Tetragonal Ni2TaSi from first principles

Ni2TaSi was modelled from Ni2GeSi (Pmm2; itself made from NiSi by substitution) by replacing Ge by Ta.

We optimised the atoms and lattice with plane-wave PBE in Quantum ESPRESSO, keeping the symmetry. For comparison we relaxed it with the machine-learned potential PET-OMat-S.

Computing times, on virtual CPUs of a shared server
Method | k-points | One run
PBE (Quantum ESPRESSO) | 12×12×8 | 2.4 min on 8 CPUs
r2SCAN (GPAW) | 12×12×8 | not given
PET-OMat-S | n/a | under 1 s on 1 CPU
One run is the wall time to compute the 4-atom cell from scratch, at fixed geometry with those k-points, plus any analysis of its bands, orbitals and charges, which differs between methods.

The cell's proportions changed by 44% as it relaxed. A machine-learned potential finds that this structure, once disturbed, distorts and gains at least 13 meV per atom. The density of states is a broadened average over interpolated bands, and can be 20% or more from the value at the Fermi level itself. The properties listed below are for a state with no moment on Ni. The Fermi velocity is from interpolated bands, which at times puts it 10 to 20% too low.

The crystal is tetragonal (P4mm). Its primitive cell in extended XYZ format, in Å:
4
Lattice="2.9007 0 0 0 2.9002 0 0 0 6.1277" pbc="T T T"
Si 0 0 1.061
Ni 0 0 3.678
Ni 1.45 1.45 2.182
Ta 1.45 1.45 5.334

Property | PBE | PET-OMat-S
Formation energy (eV/atom) | −0.308 | −0.302
Volume per atom (Å³) | 12.89 | 12.84
Bulk modulus (GPa) | n/a | 192
Density of states at E_F (states/eV per atom) | 0.74 | n/a
Shear modulus (GPa) | n/a | 37
Debye temperature from elasticity (K) | n/a | 269
Highest phonon at Γ (cm⁻¹) | n/a | 322
Mean Fermi velocity (10⁵ m/s) | 3.5 | n/a

It has no band gap in PBE, and the states at the Fermi level are mainly Ni d and Ta d.

At 0 K, PBE in the program VASP finds no imaginary vibration at the zone centre, though PET-OMat-S finds it unstable, with imaginary vibration in a supercell of 16 atoms (down to 64i cm⁻¹).